Relaxed structures: SrPt4In

In SrPt4In, one In atom in 4 was replaced by Al or Tl. All runs used one cell of 24 atoms, in which the atoms and the lattice relaxed.

SrPt4In (F-43m), relaxed in PBEsol (VASP):
{"group": "F-43m", "cell": {"a": 7.63}, "sites": [["In", "4c", 0.25, 0.25, 0.25], ["Pt", "16e", 0.1244, 0.1244, 0.6244], ["Sr", "4a", 0, 0, 0]]}

SrPt4In (F-43m), relaxed in LDA (SIESTA):
{"group": "F-43m", "cell": {"a": 7.567}, "sites": [["In", "4c", 0.25, 0.25, 0.25], ["Pt", "16e", 0.1244, 0.1244, 0.6244], ["Sr", "4a", 0, 0, 0]]}

Al substituting for In in SrPt4In (F-43m), 1 in 4, relaxed in r2SCAN (VASP):
{"group": "R3m", "cell": {"a": 10.907, "c": 13.209}, "sites": [["Al", "3a", 0, 0, 0.8038], ["In", "9b", 0.1733, 0.3466, 0.0813], ["Pt", "3a", 0, 0, 0.1344], ["Pt", "9b", 0.0843, 0.1686, 0.3034], ["Pt", "9b", 0.1643, 0.0821, 0.964], ["Pt", "9b", 0.1864, 0.3728, 0.4487], ["Pt", "18c", 0.0009, 0.254, 0.6103], ["Sr", "3a", 0, 0, 0.5133], ["Sr", "9b", 0.1695, 0.3389, 0.8301]]}

Al substituting for In in SrPt4In (F-43m), 1 in 4, relaxed in PBEsol (VASP):
{"group": "R3m", "cell": {"a": 10.804, "c": 13.126}, "sites": [["Al", "3a", 0, 0, 0.7952], ["In", "9b", 0.1712, 0.3423, 0.0814], ["Pt", "3a", 0, 0, 0.1317], ["Pt", "9b", 0.0841, 0.1682, 0.3005], ["Pt", "9b", 0.1645, 0.0823, 0.9622], ["Pt", "9b", 0.1818, 0.3636, 0.4508], ["Pt", "18c", 0.0006, 0.2523, 0.6137], ["Sr", "3a", 0, 0, 0.5094], ["Sr", "9b", 0.169, 0.338, 0.8307]]}

Al substituting for In in SrPt4In (F-43m), 1 in 4, relaxed in LDA (SIESTA):
{"group": "R3m", "cell": {"a": 10.711, "c": 13.03}, "sites": [["Al", "3a", 0, 0, 0.7897], ["In", "9b", 0.17, 0.34, 0.0814], ["Pt", "3a", 0, 0, 0.1314], ["Pt", "9b", 0.0841, 0.1682, 0.2997], ["Pt", "9b", 0.1647, 0.0824, 0.9622], ["Pt", "9b", 0.1808, 0.3616, 0.4515], ["Pt", "18c", 0.0006, 0.2517, 0.6147], ["Sr", "3a", 0, 0, 0.5076], ["Sr", "9b", 0.1687, 0.3375, 0.8312]]}

Tl substituting for In in SrPt4In (F-43m), 1 in 4, relaxed in r2SCAN (VASP):
{"group": "P-43m", "cell": {"a": 7.704}, "sites": [["In", "3c", 0, 0.5, 0.5], ["Pt", "4e", 0.375, 0.375, 0.375], ["Pt", "12i", 0.1277, 0.1277, 0.3779], ["Sr", "4e", 0.2481, 0.2481, 0.7519], ["Tl", "1a", 0, 0, 0]]}

Tl substituting for In in SrPt4In (F-43m), 1 in 4, relaxed in PBEsol (VASP):
{"group": "P-43m", "cell": {"a": 7.639}, "sites": [["In", "3c", 0, 0.5, 0.5], ["Pt", "4e", 0.3748, 0.3748, 0.3748], ["Pt", "12i", 0.1271, 0.1271, 0.377], ["Sr", "4e", 0.2484, 0.2484, 0.7516], ["Tl", "1a", 0, 0, 0]]}

Tl substituting for In in SrPt4In (F-43m), 1 in 4, relaxed in LDA (SIESTA):
{"group": "P-43m", "cell": {"a": 7.576}, "sites": [["In", "3c", 0, 0.5, 0.5], ["Pt", "4e", 0.3749, 0.3749, 0.3749], ["Pt", "12i", 0.127, 0.127, 0.377], ["Sr", "4e", 0.2486, 0.2486, 0.7514], ["Tl", "1a", 0, 0, 0]]}
